Relaxed structures: Cd4MnSe5

Hydrostatic pressure was applied to Cd4MnSe5. The atoms and the lattice relaxed at each pressure.

Cd4MnSe5 (R3m), at 1 GPa, spin-polarized, relaxed in PBEsol (VASP):
{"group": "R3m", "cell": {"a": 4.251, "c": 51.748}, "sites": [["Cd", "3a", 0, 0, 0.2024], ["Cd", "3a", 0, 0, 0.3994], ["Cd", "3a", 0, 0, 0.8009], ["Cd", "3a", 0, 0, 0.998], ["Mn", "3a", 0, 0, 0.599], ["Se", "3a", 0, 0, 0.0486], ["Se", "3a", 0, 0, 0.2532], ["Se", "3a", 0, 0, 0.45], ["Se", "3a", 0, 0, 0.6469], ["Se", "3a", 0, 0, 0.8515]]}

Cd4MnSe5 (R3m), at 2 GPa, spin-polarized, relaxed in PBEsol (VASP):
{"group": "R3m", "cell": {"a": 4.228, "c": 51.426}, "sites": [["Cd", "3a", 0, 0, 0.2025], ["Cd", "3a", 0, 0, 0.3994], ["Cd", "3a", 0, 0, 0.8009], ["Cd", "3a", 0, 0, 0.998], ["Mn", "3a", 0, 0, 0.5989], ["Se", "3a", 0, 0, 0.0486], ["Se", "3a", 0, 0, 0.2533], ["Se", "3a", 0, 0, 0.4501], ["Se", "3a", 0, 0, 0.6468], ["Se", "3a", 0, 0, 0.8516]]}

Cd4MnSe5 (R3m), at 4 GPa, spin-polarized, relaxed in PBEsol (VASP):
{"group": "R3m", "cell": {"a": 4.188, "c": 50.83}, "sites": [["Cd", "3a", 0, 0, 0.2027], ["Cd", "3a", 0, 0, 0.3994], ["Cd", "3a", 0, 0, 0.801], ["Cd", "3a", 0, 0, 0.9978], ["Mn", "3a", 0, 0, 0.5985], ["Se", "3a", 0, 0, 0.0485], ["Se", "3a", 0, 0, 0.2536], ["Se", "3a", 0, 0, 0.4501], ["Se", "3a", 0, 0, 0.6466], ["Se", "3a", 0, 0, 0.8517]]}
